NaLa2VO6 (C2/m)

The starting structure is that of KNd2NbO6 (C2/m), with Nb replaced by V, K replaced by Na, and Nd replaced by La.

Method
VASP relaxed the atoms and the lattice in PBE+U, with PBE PAW potentials (O, Na_pv, V_pv, La), a 520 eV cutoff, Gaussian smearing of 0.05 eV, U = 3.25 eV on V d and 5×5×3 k-points along the computed cell's own vectors. r2SCAN was run once at that geometry, with no U, from the same starting spins. The spins are collinear and spin–orbit coupling is left out, so no moment has an orbital part. An atom's moment is the part within a sphere round it, so the atoms' moments needn't add up to the cell's.

Computing times, on virtual CPUs of a shared server
Method | k-points | Work | Runs | Total CPU time
PBE+U (VASP) | 5×5×3 | 1 cell of 20 atoms, relaxed | 3 | 2.9 h
r2SCAN (VASP) | 5×5×3 | 1 cell of 20 atoms, fixed geometry | 1 | 2.5 h
A total includes any relaxation, mostly from another method's geometry, and further runs for band edges, spin states, other properties or references, whose cells and meshes can differ.

The PBE+U formation energy is against the pure elements, each relaxed by the same method but with no U on V. It includes the fitted corrections of Wang et al. (2021) that the Materials Project uses: −0.687 eV for each O and −1.700 eV for each V. In a test on known compounds, such values lay typically 0.05 eV per atom from measured enthalpies, and over 0.18 in one case of ten. It doesn't show whether the crystal is stable against other compounds.

Structure
The crystal is monoclinic, C2/m (No. 12), with a = 12.418 Å, b = 5.679 Å, c = 8.658 Å, β = 104.6°. These and the sites are of the conventional cell, and the computed one has 20 atoms.

Element | Site | Position | Spin moment in PBE+U (μB) | Spin moment in r2SCAN (μB)
O | 8j | 0.2368, 0.2259, 0.1740 | 0.00 | 0.00
O | 8j | 0.4447, 0.2277, 0.3085 | 0.00 | 0.00
O | 4g | 0, 0.2547, 0 | 0.00 | 0.00
O | 4i | 0.3058, 0, 0.4844 | 0.00 | 0.00
Na | 4i | 0.1189, 0, 0.5121 | 0.00 | 0.00
V | 4i | 0.3351, 0, 0.3005 | 0.00 | 0.00
La | 4i | 0.8668, 0, 0.0735 | 0.00 | 0.00
La | 4i | 0.5861, 0, 0.2158 | 0.00 | 0.00

Results
Net spin moment of the 20-atom cell: PBE+U gives 0.00 μB, r2SCAN gives 0.00 μB
Formation energy: PBE+U gives −3.176 eV/atom
Volume: PBE+U gives 14.77 Å³ per atom

In PBE+U the state given has no atom with a moment of 0.1 μB or more, and a gap at the computed k-points. Its spins started with sizes of 3 μB on V. The crystal was first relaxed from a start with parallel spins, and one other pattern of signs was then tried at that geometry. That ended with much the same moments as the first. An order that wasn't tried may lie lower. The relaxation kept the symmetry of the atoms and their starting spins. Any distortions of under 0.02 Å were then averaged out.